CoIr5 (P4/mmm)

This crystal was built from FeIr5 (P4/mmm) by replacing Fe by Co.

How was it computed?
Structure relaxed by PBEsol in the program VASP. Also run on that structure: r2SCAN (VASP) and MS0 (VASP). Relaxed separately: the machine-learned potential SevenNet-l3i5.

Computing times, on virtual CPUs of a shared AMD EPYC server
Method | k-points | One run
PBEsol (VASP) | 8×8×3 | not given
r2SCAN (VASP) | 8×8×3 | not given
MS0 (VASP) | 8×8×3 | not given
SevenNet-l3i5 | n/a | under 1 s on 1 CPU
PBEsol+DMFT (w2dynamics) | 18×18×4 | 8.2 min on 8 CPUs
One run is the wall time to compute the 12-atom cell from scratch, at fixed geometry with those k-points, plus any analysis of its bands, orbitals and charges, which differs between methods. DMFT's k-points and times are for primitive cells, which can have fewer atoms, and one run covers its bands and all the iterations of its loop.

MS0 is the first meta-GGA “made simple”. The density of states is a broadened average over interpolated bands, and can be 20% or more from the value at the Fermi level itself. Bulk CoIr5 was computed with one antiparallel order, which can lower its symmetry. At its relaxed geometry under PBEsol, the parallel order ends within 15 meV per magnetic atom, so the true order is left open.

Where are the atoms?
The crystal is tetragonal (P4/mmm). Its 12-atom cell in POSCAR format:
CoIr5
1.0
-2.6918 -2.6918 0
-2.6918 2.6918 0
0 0 -11.1619
Co Ir
2 10
Direct
0 0 0
0.5 0.5 0
0.5 0 0.5
0 0 0.6729
0 0 0.3271
0.5 0 0.8446
0.5 0 0.1554
0 0.5 0.5
0.5 0.5 0.6729
0.5 0.5 0.3271
0 0.5 0.8446
0 0.5 0.1554

What is known of its stability?
At 0 K, SevenNet-l3i5 finds no imaginary vibration in a supercell of 48 atoms.

What does the calculation predict?
Property | Method and value
Formation energy (eV/atom) | SevenNet-l3i5 gives −0.023
Spin moment per atom (μB) | r2SCAN gives 0.00, MS0 gives 0.03
Volume per atom (Å³) | SevenNet-l3i5 gives 13.93
Bulk modulus (GPa) | SevenNet-l3i5 gives 306
Density of states within 0.4 eV of E_F (states/eV per atom) | r2SCAN gives 0.97, MS0 gives 0.95

Dynamical mean-field theory (PBEsol+DMFT in w2dynamics; U = 7.3 eV and J = 0.88 eV on Co d) describes the paramagnet at 600 K. Such results depend on U and J. The paramagnet is a Fermi liquid. It has a mass enhancement of 1.4 and no large unscreened d moment.